Zn8SSe4Te3 (P3m1)

This crystal was built from Cd8SSe4Te3 (P3m1; itself made from CdSe by substitution) by replacing Cd by Zn.

We optimised the atoms and lattice with plane-wave PBE in VASP, keeping the symmetry. For comparison we relaxed it with the machine-learned potential PET-OMat-S.

Computing times, on virtual CPUs of a shared server
Method | k-points | One run
PBE (VASP) | 7×7×1 | 5.7 min on 1 CPU
PET-OMat-S | n/a | under 1 s on 1 CPU
One run is the wall time to compute the 16-atom cell from scratch, at fixed geometry with those k-points, plus any analysis of its bands, orbitals and charges, which differs between methods.

Spin-orbit coupling is left out of the properties listed below, though the crystal holds Te. The formation energy's elemental references include the S8 molecule.

The crystal is trigonal (P3m1). Its primitive cell in extended XYZ format, in Å:
16
Lattice="-2.0741 3.5924 0 -2.0741 -3.5924 0 0 0 27.2166" pbc="T T T"
S -2.074 -1.197 16.277
Se -2.074 1.197 6.139
Se -2.074 -1.197 9.42
Se -2.074 1.197 19.424
Se -2.074 -1.197 22.706
Zn -2.074 1.197 3.66
Zn -2.074 -1.197 6.927
Zn -2.074 1.197 10.208
Zn -2.074 -1.197 13.92
Zn -2.074 1.197 16.93
Zn -2.074 -1.197 20.211
Zn -2.074 1.197 23.495
Zn -2.074 -1.197 27.195
Te -2.074 -1.197 2.632
Te -2.074 1.197 12.879
Te -2.074 1.197 26.168

At 0 K, PET-OMat-S finds no imaginary vibration in a supercell of 64 atoms.

Property | PBE | PET-OMat-S
Band gap (eV) | 0.32 | n/a
Formation energy (eV/atom) | −0.587 | −0.599
Volume per atom (Å³) | 25.35 | 25.39
Bulk modulus (GPa) | n/a | 50
Harmonic-mean electron mass (m_e) | 0.088 | n/a
Harmonic-mean hole mass (m_e) | 0.25 | n/a

In PBE the gap is direct; the valence edge is mainly Te p.